Relaxed structures: YRhAu2

One point defect at a time was put into YRhAu2: Y vacancy; Rh vacancy; Au vacancy. The perfect cell has 32 atoms. Its lattice was held, and the atoms relaxed.

A neutral Y vacancy in YRhAu2 (P4/mmm), 32-atom cell, relaxed in r2SCAN:
{"group": "I4/mmm", "cell": {"a": 11.539, "c": 8.696}, "sites": [["Au", "16k", 0.1257, 0.3743, 0.25], ["Au", "16m", 0.1217, 0.1217, 0.2359], ["Rh", "8i", 0, 0.2504, 0], ["Rh", "8j", 0, 0.2484, 0.5], ["Y", "2b", 0, 0, 0.5], ["Y", "4c", 0, 0.5, 0], ["Y", "8h", 0.2448, 0.2448, 0.5]]}

A neutral Y vacancy in YRhAu2 (P4/mmm), 32-atom cell, relaxed in PBEsol:
{"group": "I4/mmm", "cell": {"a": 11.435, "c": 8.608}, "sites": [["Au", "16k", 0.1257, 0.3743, 0.25], ["Au", "16m", 0.1219, 0.1219, 0.2373], ["Rh", "8i", 0, 0.2494, 0], ["Rh", "8j", 0, 0.2486, 0.5], ["Y", "2b", 0, 0, 0.5], ["Y", "4c", 0, 0.5, 0], ["Y", "8h", 0.2455, 0.2455, 0.5]]}

A neutral Y vacancy in YRhAu2 (P4/mmm), 32-atom cell, relaxed in r2SCAN+SOC:
{"group": "I4/mmm", "cell": {"a": 11.516, "c": 8.683}, "sites": [["Au", "16k", 0.1257, 0.3743, 0.25], ["Au", "16m", 0.1217, 0.1217, 0.2368], ["Rh", "8i", 0, 0.2493, 0], ["Rh", "8j", 0, 0.2486, 0.5], ["Y", "2b", 0, 0, 0.5], ["Y", "4c", 0, 0.5, 0], ["Y", "8h", 0.2452, 0.2452, 0.5]]}

A neutral Rh vacancy in YRhAu2 (P4/mmm), 32-atom cell, relaxed in r2SCAN:
{"group": "I4/mmm", "cell": {"a": 11.539, "c": 8.696}, "sites": [["Au", "16k", 0.1249, 0.3751, 0.25], ["Au", "16m", 0.1254, 0.1254, 0.2542], ["Rh", "2b", 0, 0, 0.5], ["Rh", "4c", 0, 0.5, 0], ["Rh", "8h", 0.2451, 0.2451, 0], ["Y", "8i", 0, 0.2481, 0], ["Y", "8j", 0, 0.2522, 0.5]]}

A neutral Rh vacancy in YRhAu2 (P4/mmm), 32-atom cell, relaxed in PBEsol:
{"group": "I4/mmm", "cell": {"a": 11.435, "c": 8.608}, "sites": [["Au", "16k", 0.1249, 0.3751, 0.25], ["Au", "16m", 0.1254, 0.1254, 0.2547], ["Rh", "2b", 0, 0, 0.5], ["Rh", "4c", 0, 0.5, 0], ["Rh", "8h", 0.2456, 0.2456, 0], ["Y", "8i", 0, 0.2472, 0], ["Y", "8j", 0, 0.2523, 0.5]]}

A neutral Rh vacancy in YRhAu2 (P4/mmm), 32-atom cell, relaxed in r2SCAN+SOC:
{"group": "I4/mmm", "cell": {"a": 11.516, "c": 8.683}, "sites": [["Au", "16k", 0.1249, 0.3751, 0.25], ["Au", "16m", 0.1254, 0.1254, 0.2544], ["Rh", "2b", 0, 0, 0.5], ["Rh", "4c", 0, 0.5, 0], ["Rh", "8h", 0.2453, 0.2453, 0], ["Y", "8i", 0, 0.2476, 0], ["Y", "8j", 0, 0.2523, 0.5]]}

A neutral Au vacancy in YRhAu2 (P4/mmm), 32-atom cell, relaxed in r2SCAN:
{"group": "Fmmm", "cell": {"a": 8.696, "b": 16.318, "c": 16.318}, "sites": [["Au", "4a", 0, 0, 0], ["Au", "8c", 0, 0.25, 0.25], ["Au", "8h", 0, 0.2497, 0], ["Au", "8i", 0, 0, 0.2515], ["Au", "16m", 0, 0.1226, 0.3757], ["Au", "16m", 0, 0.1254, 0.1242], ["Rh", "16j", 0.25, 0.25, 0.1233], ["Rh", "16n", 0.2483, 0, 0.1274], ["Y", "16k", 0.25, 0.1264, 0.25], ["Y", "16o", 0.2428, 0.12, 0.5]]}

A neutral Au vacancy in YRhAu2 (P4/mmm), 32-atom cell, relaxed in PBEsol:
{"group": "Fmmm", "cell": {"a": 8.608, "b": 16.171, "c": 16.171}, "sites": [["Au", "4b", 0, 0, 0.5], ["Au", "8c", 0, 0.25, 0.25], ["Au", "8h", 0, 0.2497, 0.5], ["Au", "8i", 0, 0, 0.2488], ["Au", "16m", 0, 0.1229, 0.1246], ["Au", "16m", 0, 0.1254, 0.3759], ["Rh", "16j", 0.25, 0.25, 0.1231], ["Rh", "16n", 0.2482, 0, 0.3725], ["Y", "16k", 0.25, 0.1264, 0.25], ["Y", "16o", 0.2423, 0.1197, 0]]}

A neutral Au vacancy in YRhAu2 (P4/mmm), 32-atom cell, relaxed in r2SCAN+SOC:
{"group": "Fmmm", "cell": {"a": 8.683, "b": 16.286, "c": 16.286}, "sites": [["Au", "4a", 0, 0, 0], ["Au", "8c", 0, 0.25, 0.25], ["Au", "8h", 0, 0.2497, 0], ["Au", "8i", 0, 0, 0.2517], ["Au", "16m", 0, 0.1231, 0.3753], ["Au", "16m", 0, 0.1253, 0.1241], ["Rh", "16j", 0.25, 0.25, 0.1232], ["Rh", "16n", 0.2484, 0, 0.1275], ["Y", "16k", 0.25, 0.1264, 0.25], ["Y", "16o", 0.2425, 0.1199, 0.5]]}
